Relaxed structures: CuZn2GaSe4

The amount of Al in strained CuZn2GaSe4 was varied, by putting it in place of one Zn atom (site 1 of 2) in cells of 32 and 16 atoms. In each cell the atoms and the lattice normal to the strained plane relaxed.

CuZn2GaSe4 (R3m), under +1% of biaxial strain in the (0001) plane (on the ordered crystal's own axes), relaxed in PBEsol (VASP):
{"group": "R3m", "cell": {"a": 4.031, "c": 38.524}, "sites": [["Cu", "3a", 0, 0, 0.0071], ["Ga", "3a", 0, 0, 0.2505], ["Se", "3a", 0, 0, 0.1866], ["Se", "3a", 0, 0, 0.4356], ["Se", "3a", 0, 0, 0.6845], ["Se", "3a", 0, 0, 0.9418], ["Zn", "3a", 0, 0, 0.4974], ["Zn", "3a", 0, 0, 0.7465]]}

CuZn2GaSe4 (R3m), under +1% of biaxial strain in the (0001) plane (on the ordered crystal's own axes), relaxed in r2SCAN (VASP):
{"group": "R3m", "cell": {"a": 4.031, "c": 38.925}, "sites": [["Cu", "3a", 0, 0, 0.0084], ["Ga", "3a", 0, 0, 0.2499], ["Se", "3a", 0, 0, 0.1869], ["Se", "3a", 0, 0, 0.4361], ["Se", "3a", 0, 0, 0.685], ["Se", "3a", 0, 0, 0.9403], ["Zn", "3a", 0, 0, 0.4972], ["Zn", "3a", 0, 0, 0.7463]]}

Al substituting for Zn (site 1 of 2) in CuZn2GaSe4 (R3m), under +1% of biaxial strain in the (0001) plane (on the ordered crystal's own axes), 12.5% Al, relaxed in PBEsol (VASP):
{"group": "R3m", "cell": {"a": 8.062, "c": 38.776}, "sites": [["Al", "3a", 0, 0, 0.9968], ["Cu", "3a", 0, 0, 0.5059], ["Cu", "9b", 0.0005, 0.5003, 0.5066], ["Ga", "3a", 0, 0, 0.7514], ["Ga", "9b", 0.0027, 0.5014, 0.7527], ["Se", "3a", 0, 0, 0.1842], ["Se", "3a", 0, 0, 0.441], ["Se", "3a", 0, 0, 0.6871], ["Se", "3a", 0, 0, 0.9358], ["Se", "9b", 0.0015, 0.5008, 0.9355], ["Se", "9b", 0.0038, 0.5019, 0.6864], ["Se", "9b", 0.005, 0.5025, 0.442], ["Se", "9b", 0.1667, 0.3334, 0.5182], ["Zn", "3a", 0, 0, 0.2454], ["Zn", "9b", 0.0071, 0.5035, 0.246], ["Zn", "9b", 0.1692, 0.3383, 0.33]]}

Al substituting for Zn (site 1 of 2) in CuZn2GaSe4 (R3m), under +1% of biaxial strain in the (0001) plane (on the ordered crystal's own axes), 25% Al, relaxed in PBEsol (VASP):
16
Lattice="-2.0154 -3.4907 0 2.0154 -3.4907 0 0 -2.3272 27.0287" pbc="T T T"
Cu 0 -6.981 0.016
Se 0 -4.654 0.466
Zn 0 -4.654 2.813
Se 0 -2.327 3.74
Al 0 -2.327 6.115
Se 0 -6.981 7.051
Ga 0 -6.981 10.607
Se 0 -4.654 11.745
Cu 0 -4.654 14.188
Se 0 -2.327 14.65
Zn 0 -2.327 17.043
Se 0 -6.981 17.911
Zn 0 -6.981 20.293
Se 0 -4.654 21.16
Ga 0 -4.654 23.618
Se 0 -2.327 24.543

Al substituting for Zn (site 1 of 2) in CuZn2GaSe4 (R3m), under +1% of biaxial strain in the (0001) plane (on the ordered crystal's own axes), 25% Al, relaxed in r2SCAN (VASP):
16
Lattice="-2.0154 -3.4907 0 2.0154 -3.4907 0 0 -2.3272 27.6039" pbc="T T T"
Cu 0 0 0.007
Se 0 -4.654 0.443
Zn 0 -4.654 2.782
Se 0 -2.327 3.754
Al 0 -2.327 6.116
Se 0 -6.981 7.032
Ga 0 -6.981 10.96
Se 0 -4.654 12.11
Cu 0 -4.654 14.577
Se 0 -2.327 15.071
Zn 0 -2.327 17.458
Se 0 -6.981 18.359
Zn 0 -6.981 20.735
Se 0 -4.654 21.637
Ga 0 -4.654 24.091
Se 0 -2.327 24.998
